Relaxed structures: HgMnF6

In HgMnF6, every F atom was replaced by H, Cl or Br. Each began in the structure of HgMnF6, and the atoms and the lattice relaxed within its symmetry.

HgMnF6 (C2/m), spin-polarized, relaxed in SCAN+rVV10 (VASP):
{"group": "C2/m", "cell": {"a": 5.519, "b": 7.526, "c": 4.702, "beta": 100.68}, "sites": [["F", "4i", 0.2208, 0, 0.6468], ["F", "8j", 0.1408, 0.3359, 0.7604], ["Hg", "2a", 0, 0, 0], ["Mn", "2d", 0, 0.5, 0.5]]}

HgMnH6 (C2/m), spin-polarized, unstable to distortion according to a learned potential, relaxed in rev-vdW-DF2 (VASP):
{"group": "C2/m", "cell": {"a": 4.471, "b": 8.358, "c": 4.524, "beta": 105.92}, "sites": [["H", "4i", 0.2383, 0.5, 0.2715], ["H", "8j", 0.1813, 0.347, 0.7025], ["Hg", "2a", 0, 0, 0], ["Mn", "2d", 0, 0.5, 0.5]]}

HgMnH6 (C2/m), spin-polarized, unstable to distortion according to a learned potential, relaxed in SCAN+rVV10 (VASP):
{"group": "C2/m", "cell": {"a": 4.497, "b": 8.185, "c": 4.512, "beta": 105.12}, "sites": [["H", "4i", 0.2367, 0.5, 0.272], ["H", "8j", 0.2009, 0.3524, 0.7143], ["Hg", "2a", 0, 0, 0], ["Mn", "2d", 0, 0.5, 0.5]]}

HgMnCl6 (C2/m), spin-polarized, unstable to distortion according to a learned potential, relaxed in rev-vdW-DF2 (VASP):
{"group": "C2/m", "cell": {"a": 6.365, "b": 10.303, "c": 6.153, "beta": 109.38}, "sites": [["Cl", "4i", 0.2317, 0.5, 0.2947], ["Cl", "8j", 0.2087, 0.3391, 0.7333], ["Hg", "2a", 0, 0, 0], ["Mn", "2d", 0, 0.5, 0.5]]}

HgMnCl6 (C2/m), spin-polarized, unstable to distortion according to a learned potential, relaxed in SCAN+rVV10 (VASP):
{"group": "C2/m", "cell": {"a": 6.307, "b": 10.37, "c": 6.126, "beta": 109.28}, "sites": [["Cl", "4i", 0.2296, 0.5, 0.2895], ["Cl", "8j", 0.2119, 0.341, 0.7315], ["Hg", "2a", 0, 0, 0], ["Mn", "2d", 0, 0.5, 0.5]]}

HgMnBr6 (C2/m), spin-polarized, unstable to distortion according to a learned potential, relaxed in rev-vdW-DF2 (VASP):
{"group": "C2/m", "cell": {"a": 6.759, "b": 10.881, "c": 6.549, "beta": 110.64}, "sites": [["Br", "4i", 0.229, 0.5, 0.2898], ["Br", "8j", 0.2161, 0.3347, 0.7366], ["Hg", "2a", 0, 0, 0], ["Mn", "2d", 0, 0.5, 0.5]]}

HgMnBr6 (C2/m), spin-polarized, unstable to distortion according to a learned potential, relaxed in SCAN+rVV10 (VASP):
{"group": "C2/m", "cell": {"a": 6.689, "b": 10.972, "c": 6.532, "beta": 110.51}, "sites": [["Br", "4i", 0.2277, 0.5, 0.2849], ["Br", "8j", 0.22, 0.3372, 0.7354], ["Hg", "2a", 0, 0, 0], ["Mn", "2d", 0, 0.5, 0.5]]}
